Computed properties of Y2Sc6N (Fm-3m)

Y2Sc6N was built from Y2Sc6O (Fm-3m) by replacing O by N.

Structure relaxed by PBEsol in our DFT code. Relaxed separately: the machine-learned potential SevenNet-0.

Computing times, on virtual CPUs of a shared Intel Xeon server
Method | k-points | One run
PBEsol (our DFT code) | 6×6×6 | 32 s on 1 CPU
r2SCAN (our DFT code) | 6×6×6 | 50 s on 1 CPU
HLE17 (VASP) | 6×6×6 | not given
HSE06 (our DFT code) | 6×6×6 | 82 s on 6 CPUs
SevenNet-0 | n/a | under 1 s on 1 CPU
One run is the wall time to compute the 9-atom cell from scratch, at fixed geometry with those k-points, plus any analysis of its bands, orbitals and charges, which differs between methods.

The resistivity is only the part that phonons cause in a perfect, ordered crystal, by the Boltzmann equation with harmonic phonons and no thermal expansion. In tests, half of 74 compounds measured 1.1 to 2 times r2SCAN's value, or 1.2 to 2.1 times PBEsol's, in part from their defects. A quarter measured more, carbides often several times as much, and a few about a third less than was computed. With a mean free path under about 3 nm a real metal's resistivity begins to saturate. That is left out, and may be why PBEsol puts titanium's and vanadium's about 25% high.

The crystal is cubic (Fm-3m). Its primitive cell in POSCAR format:
Y2Sc6N
1.0
0 4.6736 4.6736
4.6736 0 4.6736
4.6736 4.6736 0
N Sc Y
1 6 2
Direct
0 0 0
0.7636 0.2364 0.2364
0.2364 0.7636 0.7636
0.2364 0.7636 0.2364
0.7636 0.2364 0.7636
0.2364 0.2364 0.7636
0.7636 0.7636 0.2364
0.25 0.25 0.25
0.75 0.75 0.75

At 0 K, PBEsol finds no imaginary vibration in a supercell of 72 atoms, though SevenNet-0 finds it unstable, with imaginary vibration at the zone centre (down to 374i cm⁻¹).

Formation energy (eV/atom): PBEsol gives −0.342, SevenNet-0 gives −0.380
Volume per atom (Å³): PBEsol gives 22.68, SevenNet-0 gives 23.82
Resistivity from phonons at 300 K (mean over directions), in μΩ cm: PBEsol gives 97.0
Bulk modulus (GPa): PBEsol gives 48, SevenNet-0 gives 57

It has no band gap in PBEsol, and the states at the Fermi level are mainly Sc d and Y d. It has none in HSE06 either.